Crystal record: SrCu4Ge3 (P4/mmm)

SrCu4Ge3 was derived from SrZn4Ge3 (P4/mmm) by replacing Zn by Ag, then replacing Ag by Cu.

Method
Our DFT code relaxed the cell in r2SCAN, with our DFT code's soft PAW datasets, plane waves to 500 eV, Gaussian smearing of 0.1 eV. A copy was also relaxed with the hybrid HSE06 (our DFT code) and PBEsol (our DFT code).

Computing times, on virtual CPUs of a shared AMD EPYC server
Method | k-points | One run
r2SCAN (our DFT code) | 9×9×5 | 51 s on 1 CPU
PBEsol (our DFT code) | 9×9×5 | 36 s on 1 CPU
SCAN+rVV10 (VASP) | 9×9×5 | not given
LAK (VASP) | 9×9×5 | not given
HSE06 (our DFT code) | 7×7×4 | 55 s on 4 CPUs
One run is the wall time to compute the 8-atom cell from scratch, at fixed geometry with those k-points, plus any analysis of its bands, orbitals and charges, which differs between methods.

r2SCAN: This metal's shear constants change too much with the k-mesh or smearing to give. HSE06 tends to make a metal's bands too wide and its moments too large, so a GGA is often nearer to measurement. The density of states is a broadened average over interpolated bands, and can be 20% or more from the value at the Fermi level itself.

Structure
The crystal is tetragonal (P4/mmm). Its primitive cell in JSON:
{"lattice_angstrom": [[4.1956, 0.0, 0.0], [0.0, 4.1956, 0.0], [0.0, 0.0, 7.729]], "species": ["Cu", "Cu", "Cu", "Cu", "Ge", "Ge", "Ge", "Sr"], "fractional": [[0.0, 0.5, 0.3302], [0.0, 0.5, 0.6698], [0.5, 0.0, 0.3302], [0.5, 0.0, 0.6698], [0.0, 0.0, 0.5], [0.5, 0.5, 0.1658], [0.5, 0.5, 0.8342], [0.0, 0.0, 0.0]]}

Properties
Property | Method and value
Formation energy (eV/atom) | r2SCAN gives −0.193, HSE06 gives −0.180, PBEsol gives −0.204
Volume per atom (Å³) | r2SCAN gives 17.01, HSE06 gives 17.35, PBEsol gives 16.63
Bulk modulus (GPa) | r2SCAN gives 91, HSE06 gives 83, PBEsol gives 94
Density of states at E_F (states/eV per atom) | r2SCAN gives 0.38, HSE06 gives 0.30, PBEsol gives 0.40

It has no band gap in r2SCAN, and the states at the Fermi level are mainly Ge p and Cu d. It has none in HSE06 either.

Stability
At 0 K, PBEsol finds no imaginary vibration at the zone centre, though the machine-learned potential MACE-MPA-0 finds almost no stiffness against one strain.